Relaxed structures: Ga2AlSb3

One point defect at a time was put into Ga2AlSb3: Ga-on-Sb antisite (site 1 of 6); Sb vacancy (site 2 of 6); Al vacancy (site 1 of 2). The perfect cell has 36 atoms. Its lattice was held, and the atoms relaxed.

A neutral Ga-on-Sb antisite (site 1 of 6) in Ga2AlSb3 (P3m1), 36-atom cell, spin-polarized, relaxed in PBEsol:
{"group": "P31m", "cell": {"a": 7.477, "c": 21.352}, "sites": [["Al", "1a", 0, 0, 0.1656], ["Al", "2b", "1/3", "2/3", 0.1655], ["Al", "3c", 0, 0.3338, 0.3342], ["Ga", "1a", 0, 0, 0.501], ["Ga", "1a", 0, 0, 0.7104], ["Ga", "1a", 0, 0, 0.8255], ["Ga", "2b", "1/3", "2/3", 0.5022], ["Ga", "2b", "1/3", "2/3", 0.8315], ["Ga", "3c", 0, 0.3122, 0.6701], ["Ga", "3c", 0, 0.3334, 0.9975], ["Sb", "1a", 0, 0, 0.0399], ["Sb", "1a", 0, 0, 0.3763], ["Sb", "2b", "1/3", "2/3", 0.0398], ["Sb", "2b", "1/3", "2/3", 0.3772], ["Sb", "2b", "1/3", "2/3", 0.7072], ["Sb", "3c", 0, 0.3301, 0.8731], ["Sb", "3c", 0, 0.3327, 0.5447], ["Sb", "3c", 0, 0.3336, 0.2085]]}

A neutral Sb vacancy (site 2 of 6) in Ga2AlSb3 (P3m1), 36-atom cell, relaxed in PBEsol:
{"group": "P31m", "cell": {"a": 7.477, "c": 21.352}, "sites": [["Al", "1a", 0, 0, 0.3361], ["Al", "2b", "1/3", "2/3", 0.3284], ["Al", "3c", 0, 0.6771, 0.158], ["Ga", "1a", 0, 0, 0.6663], ["Ga", "1a", 0, 0, 0.9445], ["Ga", "2b", "1/3", "2/3", 0.6789], ["Ga", "2b", "1/3", "2/3", 0.9995], ["Ga", "3c", 0, 0.6606, 0.5028], ["Ga", "3c", 0, 0.7111, 0.8489], ["Sb", "1a", 0, 0, 0.2101], ["Sb", "1a", 0, 0, 0.5417], ["Sb", "2b", "1/3", "2/3", 0.2005], ["Sb", "2b", "1/3", "2/3", 0.5502], ["Sb", "2b", "1/3", "2/3", 0.8762], ["Sb", "3c", 0, 0.6616, 0.3761], ["Sb", "3c", 0, 0.6794, 0.7199], ["Sb", "3c", 0, 0.6947, 0.0308]]}

A neutral Al vacancy (site 1 of 2) in Ga2AlSb3 (P3m1), 36-atom cell, relaxed in PBEsol:
{"group": "P31m", "cell": {"a": 7.477, "c": 21.352}, "sites": [["Al", "2b", "1/3", "2/3", 0.3381], ["Al", "3c", 0, 0.6784, 0.1716], ["Ga", "1a", 0, 0, 0.6663], ["Ga", "1a", 0, 0, 0.9992], ["Ga", "2b", "1/3", "2/3", 0.0022], ["Ga", "2b", "1/3", "2/3", 0.6623], ["Ga", "3c", 0, 0.6649, 0.8325], ["Ga", "3c", 0, 0.671, 0.4934], ["Sb", "1a", 0, 0, 0.226], ["Sb", "1a", 0, 0, 0.5419], ["Sb", "1a", 0, 0, 0.874], ["Sb", "2b", "1/3", "2/3", 0.2112], ["Sb", "2b", "1/3", "2/3", 0.5368], ["Sb", "2b", "1/3", "2/3", 0.8763], ["Sb", "3c", 0, 0.6645, 0.7071], ["Sb", "3c", 0, 0.6696, 0.0442], ["Sb", "3c", 0, 0.7116, 0.3695]]}
